Relaxed structures: FeIr2Pt

Films of FeIr2Pt with (100) faces were cut to different thicknesses. Each has the bulk's composition, and bare surfaces. The in-plane lattice was held at the bulk's, and all atoms relaxed.

The (100) surface of FeIr2Pt (I-4m2), 3.8 Å film, spin-polarized, relaxed in PBEsol:
8
Lattice="3.8018 0 0 0 7.5796 0 0 0 14.9008" pbc="T T F"
Pt 0 1.615 6.21
Fe 1.901 4.111 6.483
Ir 1.901 7.416 6.779
Ir 0 5.808 6.951
Ir 1.901 2.018 7.95
Ir 0 3.626 8.122
Fe 0 0.321 8.418
Pt 1.901 5.405 8.69

The (100) surface of FeIr2Pt (I-4m2), 5.7 Å film, spin-polarized, relaxed in PBEsol:
12
Lattice="3.8018 0 0 0 7.5796 0 0 0 16.8016" pbc="T T F"
Pt 0 1.855 6.549
Fe 1.901 3.817 6.536
Ir 0 5.736 6.589
Ir 1.901 7.551 6.602
Ir 1.901 1.937 8.401
Ir 0 3.793 8.401
Pt 1.901 5.631 8.401
Fe 0 7.569 8.401
Ir 0 5.736 10.212
Ir 1.901 7.551 10.199
Pt 0 1.855 10.252
Fe 1.901 3.817 10.266

The (100) surface of FeIr2Pt (I-4m2), 7.6 Å film, spin-polarized, relaxed in PBEsol:
16
Lattice="3.8018 0 0 0 7.5796 0 0 0 18.7024" pbc="T T F"
Pt 0 1.833 6.49
Fe 1.901 3.866 6.559
Ir 0 5.75 6.629
Ir 1.901 7.527 6.605
Ir 1.901 1.912 8.321
Ir 0 3.783 8.302
Fe 0 7.571 8.38
Pt 1.901 5.656 8.484
Pt 0 1.866 10.218
Fe 1.901 3.781 10.322
Ir 0 5.702 10.381
Ir 1.901 7.573 10.4
Fe 0 0.076 12.143
Ir 1.901 1.96 12.074
Ir 0 3.737 12.097
Pt 1.901 5.622 12.212
